Relaxed structures: Al5P3AsSb

Films of Al5P3AsSb with (11-20) faces were cut to different thicknesses. Each has the bulk's composition, and bare surfaces. Indices refer to the conventional cell of the ordered crystal (R3m). The in-plane lattice was held at the bulk's, and all atoms relaxed.

Al5P3AsSb (R3m), relaxed in HSE06:
{"group": "R3m", "cell": {"a": 3.993, "c": 49.084}, "sites": [["Al", "3a", 0, 0, 0.0036], ["Al", "3a", 0, 0, 0.1974], ["Al", "3a", 0, 0, 0.404], ["Al", "3a", 0, 0, 0.5939], ["Al", "3a", 0, 0, 0.8007], ["As", "3a", 0, 0, 0.3538], ["P", "3a", 0, 0, 0.149], ["P", "3a", 0, 0, 0.5457], ["P", "3a", 0, 0, 0.7523], ["Sb", "3a", 0, 0, 0.9497]]}

The (11-20) surface of Al5P3AsSb (R3m), 4.0 Å film, relaxed in HSE06:
20
Lattice="16.5277 0.0021 0 -0.9653 6.8476 0 0 0 14.9942" pbc="T T F"
Sb 1.794 4.02 5.946
As 15.356 1.053 6.252
P 4.752 6.83 6.442
P 8.599 2.586 6.463
P 11.491 5.19 6.453
Al 13.241 0.383 7.238
Al -0.399 3.165 7.185
Al 6.516 1.99 7.297
Al 9.402 4.603 7.276
Al 2.685 6.14 7.262
Al 9.885 1.18 7.718
Al 3.167 2.716 7.732
Al 6.034 5.414 7.698
Al 12.758 3.807 7.756
Al -0.881 6.589 7.809
P 11.974 1.766 8.542
P 8.116 6.01 8.531
P 5.235 3.406 8.552
As 14.873 4.477 8.742
Sb 2.277 0.596 9.048

The (11-20) surface of Al5P3AsSb (R3m), 4.0 Å film, relaxed in PBEsol:
20
Lattice="16.504 0.0017 0 -0.9641 6.8388 0 0 0 14.9942" pbc="T T F"
Sb 1.771 4.04 5.941
As 15.329 1.059 6.233
P 8.585 2.583 6.446
P 11.477 5.179 6.432
P 4.735 6.827 6.428
Al -0.386 3.146 7.221
Al 13.233 0.37 7.256
Al 6.51 1.985 7.314
Al 9.396 4.591 7.29
Al 2.681 6.132 7.294
Al 9.878 1.171 7.704
Al 3.164 2.712 7.7
Al 12.751 3.79 7.739
Al 6.028 5.404 7.68
Al -0.868 6.566 7.773
P 8.103 6.002 8.548
P 11.959 1.76 8.562
P 5.217 3.408 8.566
As 14.847 4.478 8.761
Sb 2.253 0.62 9.054

The (11-20) surface of Al5P3AsSb (R3m), 4.0 Å film, relaxed in r2SCAN:
20
Lattice="16.5331 0.0011 0 -0.966 6.8526 0 0 0 14.9942" pbc="T T F"
Sb 1.798 4.015 5.944
As 15.362 1.051 6.264
P 4.752 6.836 6.447
P 8.601 2.59 6.47
P 11.495 5.195 6.459
Al 13.247 0.384 7.237
Al -0.401 3.168 7.177
Al 6.517 1.993 7.296
Al 9.406 4.608 7.275
Al 2.683 6.142 7.256
Al 9.889 1.181 7.719
Al 3.166 2.716 7.738
Al 6.034 5.419 7.699
Al 12.764 3.81 7.757
Al -0.884 6.594 7.818
P 11.978 1.769 8.535
P 5.235 3.41 8.548
P 8.118 6.016 8.524
As 14.879 4.477 8.731
Sb 2.281 0.589 9.05

The (11-20) surface of Al5P3AsSb (R3m), 6.0 Å film, relaxed in HSE06:
30
Lattice="16.5277 0.0021 0 -0.9653 6.8476 0 0 0 16.9884" pbc="T T F"
Sb 2.036 3.701 5.998
As 15.386 0.962 6.257
P 8.759 2.438 6.424
P 11.572 5.118 6.419
P 5.038 6.59 6.412
Al 2.799 6.081 6.75
Al -0.45 3.216 6.826
Al 13.113 0.471 6.926
Al 6.557 1.938 6.948
Al 9.37 4.623 6.947
Al 16.159 0.159 8.494
Sb 2.288 0.522 8.494
Al 9.566 1.514 8.494
P 11.946 1.816 8.494
Al 2.946 3.074 8.494
P 5.344 3.285 8.494
Al 12.372 4.207 8.494
As 14.849 4.54 8.494
Al 5.802 5.672 8.494
P 8.18 5.97 8.494
Al 6.557 1.938 10.041
Al 9.37 4.623 10.041
Al 13.113 0.471 10.062
Al -0.45 3.216 10.163
Al 2.799 6.081 10.239
P 8.759 2.438 10.565
P 11.572 5.118 10.569
P 5.038 6.59 10.577
As 15.386 0.962 10.732
Sb 2.036 3.701 10.991

The (11-20) surface of Al5P3AsSb (R3m), 6.0 Å film, relaxed in PBEsol:
30
Lattice="16.504 0.0017 0 -0.9641 6.8388 0 0 0 16.9884" pbc="T T F"
Sb 2.038 3.689 5.993
As 15.366 0.953 6.241
P 8.755 2.424 6.408
P 11.567 5.1 6.403
P 5.035 6.573 6.4
Al -0.443 3.204 6.844
Al 2.792 6.071 6.773
Al 13.097 0.463 6.941
Al 6.553 1.928 6.964
Al 9.365 4.608 6.963
Al 16.107 0.179 8.494
Sb 2.265 0.548 8.494
Al 9.54 1.521 8.494
P 11.921 1.822 8.494
Al 2.935 3.108 8.494
P 5.334 3.294 8.494
Al 12.342 4.212 8.494
As 14.821 4.544 8.494
Al 5.785 5.678 8.494
P 8.164 5.968 8.494
Al 13.097 0.463 10.047
Al 6.553 1.928 10.024
Al 9.365 4.608 10.025
Al -0.443 3.204 10.144
Al 2.792 6.071 10.215
P 8.755 2.424 10.581
P 11.567 5.1 10.586
P 5.035 6.573 10.588
As 15.366 0.953 10.747
Sb 2.038 3.689 10.995

The (11-20) surface of Al5P3AsSb (R3m), 6.0 Å film, relaxed in r2SCAN:
30
Lattice="16.5331 0.0011 0 -0.966 6.8526 0 0 0 16.9884" pbc="T T F"
Sb 2.033 3.701 5.993
As 15.39 0.965 6.26
P 8.76 2.443 6.425
P 11.577 5.123 6.42
P 5.038 6.596 6.413
Al 2.798 6.084 6.738
Al 16.077 3.222 6.817
Al 13.119 0.471 6.921
Al 6.558 1.939 6.943
Al 9.374 4.627 6.943
Al 16.165 0.155 8.494
Sb 2.292 0.516 8.494
Al 9.572 1.514 8.494
P 11.952 1.815 8.494
Al 2.946 3.072 8.494
P 5.345 3.287 8.494
Al 12.38 4.207 8.494
As 14.856 4.541 8.494
Al 5.806 5.674 8.494
P 8.185 5.973 8.494
Al 6.558 1.939 10.045
Al 9.374 4.627 10.045
Al 13.119 0.471 10.067
Al 16.077 3.222 10.172
Al 2.798 6.084 10.25
P 8.76 2.443 10.564
P 11.577 5.123 10.568
P 5.038 6.596 10.576
As 15.39 0.965 10.728
Sb 2.033 3.701 10.996

The (11-20) surface of Al5P3AsSb (R3m), 8.0 Å film, relaxed in HSE06:
40
Lattice="16.5277 0.0021 0 -0.9653 6.8476 0 0 0 18.9826" pbc="T T F"
Sb 2.011 3.721 5.825
As 15.391 0.949 6.239
P 5.056 6.585 6.429
P 8.78 2.436 6.457
P 11.544 5.126 6.452
Al 2.836 6.003 6.8
Al -0.383 3.162 6.897
Al 13.17 0.43 7.064
Al 6.615 1.898 7.081
Al 9.387 4.589 7.106
Al 3.016 2.979 8.202
Al 16.269 0.069 8.358
Al 9.63 1.457 8.427
Al 12.427 4.145 8.402
Al 5.818 5.617 8.438
Sb 2.369 0.465 8.532
P 5.37 3.247 8.532
As 14.882 4.483 8.515
P 11.997 1.773 8.576
P 8.187 5.941 8.585
P 8.669 2.517 10.398
P 11.514 5.197 10.407
As 15.364 1.059 10.467
Al 6.301 2.193 10.544
Sb 1.886 3.889 10.451
P 4.887 6.671 10.45
Al 12.91 0.721 10.58
Al 15.786 3.492 10.625
Al 9.148 4.881 10.556
Al 2.533 6.403 10.78
Al 9.869 1.165 11.877
Al 12.687 3.854 11.918
Al 6.132 5.322 11.901
Al -0.866 6.586 12.085
Al 3.319 2.579 12.182
P 12.027 1.702 12.53
P 8.297 5.86 12.526
P 5.539 3.161 12.554
As 14.908 4.373 12.743
Sb 2.494 0.297 13.158

The (11-20) surface of Al5P3AsSb (R3m), 8.0 Å film, relaxed in PBEsol:
40
Lattice="16.504 0.0017 0 -0.9641 6.8388 0 0 0 18.9826" pbc="T T F"
Sb 2.007 3.718 5.807
As 15.376 0.939 6.228
P 8.775 2.425 6.445
P 11.531 5.113 6.44
P 5.052 6.571 6.421
Al 2.832 5.986 6.834
Al -0.363 3.142 6.927
Al 13.163 0.419 7.091
Al 6.614 1.887 7.11
Al 9.379 4.574 7.134
Al 3.004 2.994 8.184
Al 16.235 0.073 8.357
Al 9.613 1.46 8.427
Al 12.404 4.144 8.4
Al 5.8 5.617 8.441
P 5.355 3.251 8.538
As 14.856 4.479 8.519
Sb 2.356 0.48 8.55
P 11.977 1.776 8.585
P 8.167 5.94 8.595
P 8.649 2.52 10.388
Sb 1.874 3.899 10.433
P 11.495 5.195 10.398
P 4.873 6.67 10.445
As 15.338 1.059 10.464
Al 6.282 2.198 10.541
Al 12.886 0.724 10.583
Al 15.753 3.493 10.625
Al 9.131 4.879 10.556
Al 2.522 6.413 10.799
Al 9.861 1.154 11.849
Al 12.681 3.838 11.891
Al 6.132 5.307 11.873
Al 3.314 2.566 12.149
Al -0.846 6.562 12.055
P 12.013 1.694 12.543
P 8.293 5.845 12.538
P 5.534 3.151 12.562
As 14.894 4.358 12.754
Sb 2.489 0.299 13.176

The (11-20) surface of Al5P3AsSb (R3m), 8.0 Å film, relaxed in r2SCAN:
40
Lattice="16.5331 0.0011 0 -0.966 6.8526 0 0 0 18.9826" pbc="T T F"
Sb 2.011 3.715 5.824
As 15.395 0.952 6.247
P 5.058 6.59 6.431
P 8.782 2.439 6.461
P 11.55 5.131 6.455
Al 2.836 6.006 6.781
Al -0.392 3.169 6.884
Al 13.172 0.434 7.052
Al 6.614 1.901 7.069
Al 9.389 4.595 7.094
Al 3.016 2.98 8.209
Al 16.273 0.067 8.361
Al 9.635 1.457 8.428
Al 12.434 4.147 8.404
Al 5.822 5.62 8.439
Sb 2.37 0.46 8.518
P 5.373 3.248 8.527
As 14.888 4.485 8.509
P 12.003 1.774 8.571
P 8.192 5.943 8.578
P 8.675 2.517 10.404
P 11.52 5.2 10.412
As 15.371 1.059 10.473
Al 6.305 2.194 10.544
Sb 1.887 3.886 10.465
P 4.89 6.674 10.455
Al 12.917 0.721 10.579
Al 15.79 3.493 10.622
Al 9.152 4.883 10.554
Al 2.533 6.406 10.774
Al 9.872 1.169 11.889
Al 12.689 3.86 11.93
Al 6.131 5.328 11.913
Al -0.875 6.596 12.099
Al 3.319 2.58 12.202
P 12.033 1.705 12.527
P 8.299 5.865 12.522
P 5.541 3.163 12.552
As 14.912 4.378 12.736
Sb 2.494 0.288 13.159
